Computed properties of K4MgAsP (R3m)

This crystal was built from K4ZnP2 (R-3m) by replacing 50% of the P by As in an ordered pattern, then replacing Zn by Mg.

How was it computed?
The geometry is from r2SCAN (VASP, 450 eV cutoff) under symmetry constraints. Single-point runs followed with the hybrid HSE06@PBE (GPAW). Values from PBEsol (GPAW) and the machine-learned potential PET-OMat-S follow a separate relaxation.

Computing times, on virtual CPUs of a shared Intel Xeon server
Method | k-points | One run
r2SCAN (VASP) | 5×5×5 | not given
PBEsol (GPAW) | 5×5×5 | 6.2 min on 2 CPUs
SCAN (VASP) | 5×5×5 | not given
HSE06@PBE (GPAW) | 3×3×3 | 4.6 min on 2 CPUs
PET-OMat-S | n/a | under 1 s on 1 CPU
One run is the wall time to compute the 7-atom cell from scratch, at fixed geometry with those k-points, plus any analysis of its bands, orbitals and charges, which differs between methods.

The formation energy's elemental references include orthorhombic P.

What does the calculation predict?
Band gap (eV): r2SCAN gives 0.81, HSE06@PBE gives 1.07, PBEsol gives 0.48
Formation energy (eV/atom): r2SCAN gives −0.510, PBEsol gives −0.361, PET-OMat-S gives −0.385
Volume per atom (Å³): r2SCAN gives 37.72, PBEsol gives 36.65, PET-OMat-S gives 38.50
Bulk modulus (GPa): PET-OMat-S gives 15
Harmonic-mean electron mass (m_e): r2SCAN gives 0.240, PBEsol gives 0.200
Harmonic-mean hole mass (m_e): r2SCAN gives 2.24, PBEsol gives 2.11

In r2SCAN the gap is indirect; the valence edge is mainly As p and P p; the conduction edge is mainly K s, As s and P s.

What is known of its stability?
At 0 K, PET-OMat-S finds no imaginary vibration in a supercell of 28 atoms.

Where are the atoms?
data_K4MgAsP
_symmetry_space_group_name_H-M 'R3m'
_symmetry_Int_Tables_number 160
_cell_length_a 5.78
_cell_length_b 5.78
_cell_length_c 27.381
_cell_angle_alpha 90
_cell_angle_beta 90
_cell_angle_gamma 120
loop_
_atom_site_label
_atom_site_fract_x
_atom_site_fract_y
_atom_site_fract_z
As1 0 0 0.9115
P1 0 0 0.088
K1 0 0 0.7901
K2 0 0 0.207
K3 0 0 0.6027
K4 0 0 0.3995
Mg1 0 0 0.0012